Relaxed structures: Mg2Sc2Ti

Shear strain was applied to Mg2Sc2Ti between [001] and [110]. The strain is the decrease of the right angle between them, in hundredths of a radian. Indices refer to the conventional cell of the ordered crystal (I4/mmm). Only the atoms relaxed in the strained cells.

Mg2Sc2Ti (I4/mmm), relaxed in PBEsol (VASP):
{"group": "I4/mmm", "cell": {"a": 3.152, "c": 21.568}, "sites": [["Mg", "4e", 0, 0, 0.1995], ["Sc", "4e", 0, 0, 0.4082], ["Ti", "2a", 0, 0, 0]]}

Mg2Sc2Ti (I4/mmm), +0.75% shear strain between [001] and [110], relaxed in r2SCAN (VASP):
{"group": "C2/m", "cell": {"a": 4.524, "b": 4.524, "c": 11.001, "beta": 101.44}, "sites": [["Mg", "4i", 0.2005, 0, 0.4016], ["Sc", "4i", 0.0925, 0.5, 0.1864], ["Ti", "2a", 0, 0, 0]]}

Mg2Sc2Ti (I4/mmm), +0.75% shear strain between [001] and [110], relaxed in PBEsol (VASP):
{"group": "C2/m", "cell": {"a": 4.458, "b": 4.458, "c": 10.993, "beta": 101.27}, "sites": [["Mg", "4i", 0.199, 0, 0.3989], ["Sc", "4i", 0.0911, 0.5, 0.1836], ["Ti", "2a", 0, 0, 0]]}

Mg2Sc2Ti (I4/mmm), +1.5% shear strain between [001] and [110], relaxed in r2SCAN (VASP):
{"group": "C2/m", "cell": {"a": 4.524, "b": 4.524, "c": 10.985, "beta": 101.02}, "sites": [["Mg", "4i", 0.2002, 0, 0.4016], ["Sc", "4i", 0.0918, 0.5, 0.1863], ["Ti", "2a", 0, 0, 0]]}

Mg2Sc2Ti (I4/mmm), +1.5% shear strain between [001] and [110], relaxed in PBEsol (VASP):
{"group": "C2/m", "cell": {"a": 4.458, "b": 4.458, "c": 10.977, "beta": 100.85}, "sites": [["Mg", "4i", 0.1985, 0, 0.3989], ["Sc", "4i", 0.0904, 0.5, 0.1836], ["Ti", "2a", 0, 0, 0]]}

Mg2Sc2Ti (I4/mmm), +2.25% shear strain between [001] and [110], relaxed in r2SCAN (VASP):
{"group": "C2/m", "cell": {"a": 4.524, "b": 4.524, "c": 10.969, "beta": 100.61}, "sites": [["Mg", "4i", 0.1998, 0, 0.4016], ["Sc", "4i", 0.0912, 0.5, 0.1863], ["Ti", "2a", 0, 0, 0]]}

Mg2Sc2Ti (I4/mmm), +2.25% shear strain between [001] and [110], relaxed in PBEsol (VASP):
{"group": "C2/m", "cell": {"a": 4.458, "b": 4.458, "c": 10.961, "beta": 100.44}, "sites": [["Mg", "4i", 0.1981, 0, 0.3989], ["Sc", "4i", 0.0897, 0.5, 0.1835], ["Ti", "2a", 0, 0, 0]]}
